Computed properties of GaAl2B3Sb6 (P3m1)

This crystal was derived from GaAl2B3N6 (P3m1; itself made from AlN by substitution) by replacing N by Sb.

r2SCAN: meta-GGA DFT (our DFT code), gave the structure
PBEsol: plane-wave DFT (our DFT code), relaxed for itself
MACE-MPA-0: machine-learned potential, relaxed for itself

Computing times, on virtual CPUs of a shared Intel Xeon (Granite Rapids) server
Method | k-points | One run
r2SCAN (our DFT code) | 8×8×2 | 2.6 min on 1 CPU
r2SCAN (VASP) | 8×8×2 | not given
PBEsol (our DFT code) | 8×8×2 | 2 min on 1 CPU
LAK (VASP) | 8×8×2 | not given
MACE-MPA-0 | n/a | under 1 s on 1 CPU
One run is the wall time to compute the 12-atom cell from scratch, at fixed geometry with those k-points, plus any analysis of its bands, orbitals and charges, which differs between methods.

The hardness isn't simulated, but is estimated as 0.151 times the shear modulus, by Teter's empirical rule. In tests on known covalent crystals, that was typically within 20% of the measured hardness, and at times 50% off. It leaves out the hardening of real samples by alloying, dopants and other defects.

The crystal is trigonal (P3m1). Its primitive cell in POSCAR format:
GaAl2B3Sb6
1.0
4.0038 0 0
-2.0019 3.4674 0
0 0 20.2879
B Sb Al Ga
3 6 2 1
Direct
0.3333 0.6667 0.6699
0.6667 0.3333 0.1537
0.3333 0.6667 0.0053
0.6667 0.3333 0.7051
0.3333 0.6667 0.8918
0.6667 0.3333 0.3715
0.3333 0.6667 0.5565
0.6667 0.3333 0.04
0.3333 0.6667 0.1886
0.6667 0.3333 0.8372
0.6667 0.3333 0.5018
0.3333 0.6667 0.3185

Property | r2SCAN | PBEsol | MACE-MPA-0
Formation energy (eV/atom) | 0.232 | 0.313 | 0.252
Volume per atom (Å³) | 23.47 | 23.03 | 23.73
Bulk modulus (GPa) | n/a | 67 | 67
Vickers hardness estimate (GPa) | n/a | 5.5 | 4.1
Shear modulus (GPa) | n/a | 36 | 27
Debye temperature from elasticity (K) | n/a | 304 | 265

It has no band gap in r2SCAN.

At 0 K, PBEsol finds no imaginary vibration at the zone centre. In r2SCAN it is unstable against its elements.